Relaxed structures: La2Rh2Sb

In La2Rh2Sb, every La atom was replaced by Y or Lu. Each began in the structure of La2Rh2Sb, and the atoms and the lattice relaxed within its symmetry.

La2Rh2Sb (Immm), relaxed in PBEsol (our DFT code):
{"group": "Immm", "cell": {"a": 4.555, "b": 5.831, "c": 8.462}, "sites": [["La", "4i", 0, 0, 0.2941], ["Rh", "4g", 0, 0.2672, 0], ["Sb", "2b", 0, 0.5, 0.5]]}

La2Rh2Sb (Immm), relaxed in optB88-vdW (VASP):
{"group": "Immm", "cell": {"a": 4.616, "b": 5.96, "c": 8.548}, "sites": [["La", "4i", 0, 0, 0.2935], ["Rh", "4g", 0, 0.2711, 0], ["Sb", "2b", 0, 0.5, 0.5]]}

La2Rh2Sb (Immm), relaxed in OFR2 (VASP):
{"group": "Immm", "cell": {"a": 4.566, "b": 5.864, "c": 8.483}, "sites": [["La", "4i", 0, 0, 0.2937], ["Rh", "4g", 0, 0.2685, 0], ["Sb", "2b", 0, 0.5, 0.5]]}

La2Rh2Sb (Immm), relaxed in r2SCAN+SOC (our DFT code):
{"group": "Immm", "cell": {"a": 4.604, "b": 5.92, "c": 8.549}, "sites": [["La", "4i", 0, 0, 0.2939], ["Rh", "4g", 0, 0.2672, 0], ["Sb", "2b", 0, 0.5, 0.5]]}

Y2Rh2Sb (Immm), relaxed in PBEsol (our DFT code):
{"group": "Immm", "cell": {"a": 4.373, "b": 5.728, "c": 8.213}, "sites": [["Rh", "4g", 0, 0.2716, 0], ["Sb", "2b", 0, 0.5, 0.5], ["Y", "4i", 0, 0, 0.2962]]}

Y2Rh2Sb (Immm), relaxed in r2SCAN+SOC (our DFT code):
{"group": "Immm", "cell": {"a": 4.409, "b": 5.792, "c": 8.263}, "sites": [["Rh", "4g", 0, 0.2713, 0], ["Sb", "2b", 0, 0.5, 0.5], ["Y", "4i", 0, 0, 0.2966]]}

Lu2Rh2Sb (Immm), relaxed in PBEsol (our DFT code):
{"group": "Immm", "cell": {"a": 4.335, "b": 5.668, "c": 8.028}, "sites": [["Lu", "4i", 0, 0, 0.2981], ["Rh", "4g", 0, 0.2706, 0], ["Sb", "2b", 0, 0.5, 0.5]]}

Lu2Rh2Sb (Immm), relaxed in optB88-vdW (VASP):
{"group": "Immm", "cell": {"a": 4.392, "b": 5.77, "c": 8.056}, "sites": [["Lu", "4i", 0, 0, 0.2977], ["Rh", "4g", 0, 0.2726, 0], ["Sb", "2b", 0, 0.5, 0.5]]}

Lu2Rh2Sb (Immm), relaxed in OFR2 (VASP):
{"group": "Immm", "cell": {"a": 4.34, "b": 5.686, "c": 8.03}, "sites": [["Lu", "4i", 0, 0, 0.2983], ["Rh", "4g", 0, 0.271, 0], ["Sb", "2b", 0, 0.5, 0.5]]}

Lu2Rh2Sb (Immm), relaxed in r2SCAN+SOC (our DFT code):
{"group": "Immm", "cell": {"a": 4.365, "b": 5.719, "c": 8.044}, "sites": [["Lu", "4i", 0, 0, 0.2983], ["Rh", "4g", 0, 0.2702, 0], ["Sb", "2b", 0, 0.5, 0.5]]}

Lu2Rh2Sb (Immm), held on the lattice of La2Rh2Sb, relaxed in r2SCAN (our DFT code):
{"group": "Immm", "cell": {"a": 4.606, "b": 5.919, "c": 8.545}, "sites": [["Lu", "4i", 0, 0, 0.2979], ["Rh", "4g", 0, 0.2682, 0], ["Sb", "2b", 0, 0.5, 0.5]]}

Lu2Rh2Sb (Immm), held on the lattice of La2Rh2Sb, relaxed in PBEsol (our DFT code):
{"group": "Immm", "cell": {"a": 4.555, "b": 5.831, "c": 8.462}, "sites": [["Lu", "4i", 0, 0, 0.2975], ["Rh", "4g", 0, 0.2687, 0], ["Sb", "2b", 0, 0.5, 0.5]]}

Lu2Rh2Sb (Immm), held on the lattice of La2Rh2Sb, relaxed in r2SCAN+SOC (our DFT code):
{"group": "Immm", "cell": {"a": 4.604, "b": 5.92, "c": 8.549}, "sites": [["Lu", "4i", 0, 0, 0.298], ["Rh", "4g", 0, 0.2682, 0], ["Sb", "2b", 0, 0.5, 0.5]]}
